Relaxed structures: FePb2

In FePb2, every Pb atom was replaced by Al, Ga, Ge or Zr. Each began in the structure of FePb2, and the atoms and the lattice relaxed within its symmetry.

FePb2 (Fmmm), spin-polarized, relaxed in BLYP (VASP):
{"group": "Fmmm", "cell": {"a": 5.666, "b": 10.253, "c": 10.311}, "sites": [["Fe", "8f", 0.25, 0.25, 0.25], ["Pb", "8h", 0, 0.1641, 0.5], ["Pb", "8i", 0, 0, 0.1634]]}

FePb2 (Fmmm), spin-polarized, relaxed in HSE06 (our DFT code):
{"group": "Fmmm", "cell": {"a": 5.623, "b": 10.005, "c": 10.116}, "sites": [["Fe", "8f", 0.25, 0.25, 0.25], ["Pb", "8h", 0, 0.164, 0.5], ["Pb", "8i", 0, 0, 0.1615]]}

FePb2 (Fmmm), spin-polarized, relaxed in HISS (our DFT code):
{"group": "Fmmm", "cell": {"a": 5.623, "b": 10.028, "c": 10.129}, "sites": [["Fe", "8f", 0.25, 0.25, 0.25], ["Pb", "8h", 0, 0.1638, 0], ["Pb", "8i", 0, 0, 0.3384]]}

FePb2 (started in Fmmm), spin-polarized, relaxed in LDA (CP2K):
{"group": "Cmme", "cell": {"a": 5.369, "b": 9.523, "c": 9.474}, "sites": [["Fe", "4a", 0.25, 0, 0], ["Fe", "4b", 0.25, 0, 0.5], ["Pb", "4g", 0, 0.25, 0.5876], ["Pb", "4g", 0, 0.25, 0.9125], ["Pb", "8m", 0, 0.0876, 0.2499]]}

FeAl2 (Fmmm), spin-polarized, relaxed in PBEsol (our DFT code):
{"group": "Fmmm", "cell": {"a": 5.16, "b": 8.247, "c": 8.276}, "sites": [["Al", "8h", 0, 0.2204, 0.5], ["Al", "8i", 0, 0, 0.22], ["Fe", "8f", 0.25, 0.25, 0.25]]}

FeGa2 (Pmmm), spin-polarized, relaxed in BLYP (VASP):
{"group": "Pmmm", "cell": {"a": 2.647, "b": 4.321, "c": 4.337}, "sites": [["Fe", "1b", 0.5, 0, 0], ["Ga", "1c", 0, 0, 0.5], ["Ga", "1e", 0, 0.5, 0]]}

FeGa2 (Pmmm), spin-polarized, relaxed in r2SCAN (our DFT code):
{"group": "Pmmm", "cell": {"a": 2.57, "b": 4.25, "c": 4.257}, "sites": [["Fe", "1b", 0.5, 0, 0], ["Ga", "1c", 0, 0, 0.5], ["Ga", "1e", 0, 0.5, 0]]}

FeGe2 (Fmmm), spin-polarized, relaxed in r2SCAN (our DFT code):
{"group": "Fmmm", "cell": {"a": 4.91, "b": 8.346, "c": 8.379}, "sites": [["Fe", "8f", 0.25, 0.25, 0.25], ["Ge", "8h", 0, 0.1546, 0], ["Ge", "8i", 0, 0, 0.3453]]}

FeZr2 (started in I4/mcm), relaxed in HSE06 (our DFT code):
{"group": "Fmmm", "cell": {"a": 5.792, "b": 8.734, "c": 8.76}, "sites": [["Fe", "8f", 0.25, 0.25, 0.25], ["Zr", "8h", 0, 0.1839, 0.5], ["Zr", "8i", 0, 0, 0.1837]]}

FeZr2 (started in I4/mcm), relaxed in HISS (our DFT code):
{"group": "Fmmm", "cell": {"a": 5.81, "b": 8.749, "c": 8.766}, "sites": [["Fe", "8f", 0.25, 0.25, 0.25], ["Zr", "8h", 0, 0.1848, 0], ["Zr", "8i", 0, 0, 0.3155]]}
